Relaxed structures: LuS

Films of LuS with (001) faces were cut to different thicknesses. Each has the bulk's composition, and bare surfaces. The in-plane lattice was held at the bulk's, and all atoms relaxed.

The (001) surface of LuS (Fm-3m), 5.3 Å film, relaxed in PBEsol (VASP):
4
Lattice="3.7529 0 0 0 3.7529 0 0 0 15.6556" pbc="T T F"
S 0 0 6.264
Lu 1.876 1.876 6.739
Lu 0 0 8.917
S 1.876 1.876 9.391

The (001) surface of LuS (Fm-3m), 21.2 Å film, relaxed in PBEsol (VASP):
16
Lattice="3.7529 0 0 0 3.7529 0 0 0 31.5895" pbc="T T F"
S 0 0 6.317
Lu 1.876 1.876 6.69
Lu 0 0 9.094
S 1.876 1.876 9.21
S 0 0 11.814
Lu 1.876 1.876 11.803
S 1.876 1.876 14.437
Lu 0 0 14.517
Lu 1.876 1.876 17.073
S 0 0 17.153
Lu 0 0 19.786
S 1.876 1.876 19.776
S 0 0 22.379
Lu 1.876 1.876 22.496
Lu 0 0 24.899
S 1.876 1.876 25.273
